Relaxed structures: Nb2MoN3

One point defect at a time was put into Nb2MoN3: N vacancy (next to 3 Mo and 3 Nb); Nb vacancy; Nb-on-Mo antisite. The perfect cell has 24 atoms. Its lattice was held, and the atoms relaxed.

A neutral N vacancy (next to 3 Mo and 3 Nb) in Nb2MoN3 (P-6m2), 24-atom cell, relaxed in PBEsol (VASP):
{"group": "P3m1", "cell": {"a": 5.822, "c": 8.501}, "sites": [["Mo", "1c", "2/3", "1/3", 0.5016], ["Mo", "3d", 0.1682, 0.3364, 0.4996], ["N", "1a", 0, 0, 0.6533], ["N", "1a", 0, 0, 0], ["N", "3d", 0.0003, 0.5002, 0.999], ["N", "3d", 0.5006, 0.0012, 0.3402], ["N", "3d", 0.5025, 0.005, 0.6629], ["Nb", "1c", "2/3", "1/3", 0.1695], ["Nb", "1c", "2/3", "1/3", 0.8321], ["Nb", "3d", 0.1662, 0.3325, 0.1691], ["Nb", "3d", 0.1665, 0.3329, 0.8312]]}

A neutral Nb vacancy in Nb2MoN3 (P-6m2), 24-atom cell, relaxed in PBEsol (VASP):
{"group": "P3m1", "cell": {"a": 5.822, "c": 8.501}, "sites": [["Mo", "1a", 0, 0, 0.4942], ["Mo", "3d", 0.5026, 0.0053, 0.4995], ["N", "1b", "1/3", "2/3", 0.0029], ["N", "1b", "1/3", "2/3", 0.3304], ["N", "1b", "1/3", "2/3", 0.6571], ["N", "3d", 0.3299, 0.1649, 0.6626], ["N", "3d", 0.3382, 0.1691, 0.3469], ["N", "3d", 0.3432, 0.1716, 0.9942], ["Nb", "1a", 0, 0, 0.8421], ["Nb", "3d", 0.5017, 0.0034, 0.832], ["Nb", "3d", 0.5035, 0.007, 0.1665]]}

A neutral Nb-on-Mo antisite in Nb2MoN3 (P-6m2), 24-atom cell, relaxed in PBEsol (VASP):
{"group": "P-6m2", "cell": {"a": 5.822, "c": 8.501}, "sites": [["Mo", "3k", 0.5003, 0.0007, 0.5], ["N", "1c", "1/3", "2/3", 0], ["N", "2h", "1/3", "2/3", 0.3371], ["N", "3j", 0.3341, 0.1671, 0], ["N", "6n", 0.3342, 0.1671, 0.3366], ["Nb", "1b", 0, 0, 0.5], ["Nb", "2g", 0, 0, 0.1674], ["Nb", "6n", 0.5001, 0.0003, 0.1682]]}
